Relaxed structures: SnSi3O8

In SnSi3O8, every Sn atom was replaced by Ti or Hf. Each began in the structure of SnSi3O8, and the atoms and the lattice relaxed within its symmetry.

SnSi3O8 (R3m), unstable to distortion according to a learned potential, relaxed in LDA (ABINIT):
{"group": "R3m", "cell": {"a": 5.383, "c": 27.24}, "sites": [["O", "3a", 0, 0, 0.3158], ["O", "3a", 0, 0, 0.8016], ["O", "9b", 0.0006, 0.5003, 0.059], ["O", "9b", 0.1756, 0.3512, 0.9036], ["Si", "3a", 0, 0, 0.2572], ["Si", "3a", 0, 0, 0.3741], ["Si", "3a", 0, 0, 0.7427], ["Sn", "3a", 0, 0, 0.8709]]}

TiSi3O8 (R3m), unstable to distortion according to a learned potential, relaxed in LDA (ABINIT):
{"group": "R3m", "cell": {"a": 5.324, "c": 26.695}, "sites": [["O", "3a", 0, 0, 0.3151], ["O", "3a", 0, 0, 0.8056], ["O", "9b", 0.1667, 0.3334, 0.3933], ["O", "9b", 0.1732, 0.3465, 0.9001], ["Si", "3a", 0, 0, 0.2556], ["Si", "3a", 0, 0, 0.375], ["Si", "3a", 0, 0, 0.7454], ["Ti", "3a", 0, 0, 0.8729]]}

HfSi3O8 (R3m), unstable to distortion according to a learned potential, relaxed in LDA (ABINIT):
{"group": "R3m", "cell": {"a": 5.381, "c": 27.53}, "sites": [["Hf", "3a", 0, 0, 0.1286], ["O", "3a", 0, 0, 0.1989], ["O", "3a", 0, 0, 0.6836], ["O", "9b", 0.0197, 0.5098, 0.4301], ["O", "9b", 0.1668, 0.3336, 0.2748], ["Si", "3a", 0, 0, 0.2571], ["Si", "3a", 0, 0, 0.6256], ["Si", "3a", 0, 0, 0.7414]]}
